Computed properties of MnMoCo2Ni4 (P4/mmm)

This crystal was built from MnCoNi2 (P4/mmm) by making a 1 + 1 superlattice of Mn and Mo (001) planes.

We optimised the atoms and lattice with plane-wave PBEsol in VASP, keeping the symmetry. For comparison we relaxed it with the machine-learned potential PET-OMat-S.

Computing times, on virtual CPUs of a shared AMD EPYC server
Method | k-points | One run
PBEsol (VASP) | 11×11×5 | not given
SCAN+rVV10 (VASP) | 11×11×5 | not given
PET-OMat-S | n/a | under 1 s on 1 CPU
PBEsol+DMFT (w2dynamics) | 10×10×6 | 18 min on 16 CPUs
One run is the wall time to compute the 8-atom cell from scratch, at fixed geometry with those k-points, plus any analysis of its bands, orbitals and charges, which differs between methods. DMFT's k-points and times are for primitive cells, which can have fewer atoms, and one run covers its bands and all the iterations of its loop.

The formation energy's elemental references include antiferromagnetic fcc Mn. The anisotropy is the energy with the spins across an axis, as a mean over such directions, less that with them along it. Here that axis is the crystal's main axis of symmetry. It is the spin-orbit part alone, with no dipolar or shape energy, for a perfectly ordered crystal at 0 K, from the magnetic force theorem on a finer k-mesh than the one listed (in the first method, 19×19×9). In tests on 17 metals, PBEsol gave the measured sign for 16, but came within a factor of two for only 10. The spins were started parallel, and another order may lie lower.

The crystal is tetragonal (P4/mmm). Its primitive cell in JSON:
{"lattice_angstrom": [[3.4917, 0.0, 0.0], [0.0, 3.4917, 0.0], [0.0, 0.0, 7.2301]], "species": ["Mo", "Mn", "Co", "Co", "Ni", "Ni", "Ni", "Ni"], "fractional": [[0.0, 0.0, 0.0], [0.0, 0.0, 0.5], [0.5, 0.5, 0.0], [0.5, 0.5, 0.5], [0.0, 0.5, 0.252], [0.0, 0.5, 0.748], [0.5, 0.0, 0.252], [0.5, 0.0, 0.748]]}

Formation energy (eV/atom): PBEsol gives −0.048, PET-OMat-S gives −0.048
Spin moment per atom (μB): PBEsol gives 0.62
Volume per atom (Å³): PBEsol gives 11.02, PET-OMat-S gives 11.49
Magnetocrystalline anisotropy (positive for an easy axis), in meV/atom: PBEsol gives 0.003

It has no band gap in PBEsol, and the states at the Fermi level are mainly Ni d and Co d. SCAN+rVV10 in the program VASP disagrees on the spin moment per atom, giving 0.92 μB. Dynamical mean-field theory (PBEsol+DMFT in w2dynamics; U = 7.3 eV and J = 0.88 eV on Co d; U = 6 eV and J = 0.76 eV on Mn d; U = 3.2 eV and J = 0.53 eV on Mo d; U = 8.5 eV and J = 0.93 eV on Ni d) describes the paramagnet at 600 K. Such results depend on U and J. The paramagnet is a metal whose carriers scatter off the localised d electrons of Mn, so no mass enhancement is given. It has unscreened d moments of up to 3.4 μB.

At 0 K, PET-OMat-S finds no imaginary vibration in a supercell of 32 atoms.